Relaxed structures: CoNiSi2As2

One point defect at a time was put into CoNiSi2As2: Si vacancy (next to 6 As, 3 Co and 1 Ni); As vacancy (next to 3 Co, 1 Ni and 6 Si). The perfect cell has 24 atoms. Its lattice was held, and the atoms relaxed.

A neutral Si vacancy (next to 6 As, 3 Co and 1 Ni) in CoNiSi2As2 (R3m), 24-atom cell, relaxed in PBE (VASP):
{"group": "R3m", "cell": {"a": 8.163, "c": 18.54}, "sites": [["As", "3a", 0, 0, 0.3709], ["As", "3a", 0, 0, 0.8726], ["As", "9b", 0.0125, 0.5063, 0.3669], ["As", "9b", 0.1695, 0.339, 0.2082], ["Co", "3a", 0, 0, 0.002], ["Co", "9b", 0.0192, 0.5096, 0.002], ["Ni", "3a", 0, 0, 0.4972], ["Ni", "9b", 0.1678, 0.3356, 0.8331], ["Si", "3a", 0, 0, 0.1259], ["Si", "9b", 0.002, 0.501, 0.1267], ["Si", "9b", 0.0033, 0.5017, 0.6301]]}

A neutral As vacancy (next to 3 Co, 1 Ni and 6 Si) in CoNiSi2As2 (R3m), 24-atom cell, relaxed in PBE (VASP):
{"group": "R3m", "cell": {"a": 8.163, "c": 18.54}, "sites": [["As", "3a", 0, 0, 0.8738], ["As", "9b", 0.1672, 0.3343, 0.2047], ["As", "9b", 0.1683, 0.3365, 0.7035], ["Co", "3a", 0, 0, 0.0017], ["Co", "9b", 0.1728, 0.3456, 0.3324], ["Ni", "3a", 0, 0, 0.4998], ["Ni", "9b", 0.0036, 0.5018, 0.5017], ["Si", "3a", 0, 0, 0.1271], ["Si", "3a", 0, 0, 0.6294], ["Si", "9b", 0.0067, 0.5033, 0.1224], ["Si", "9b", 0.178, 0.356, 0.9682]]}
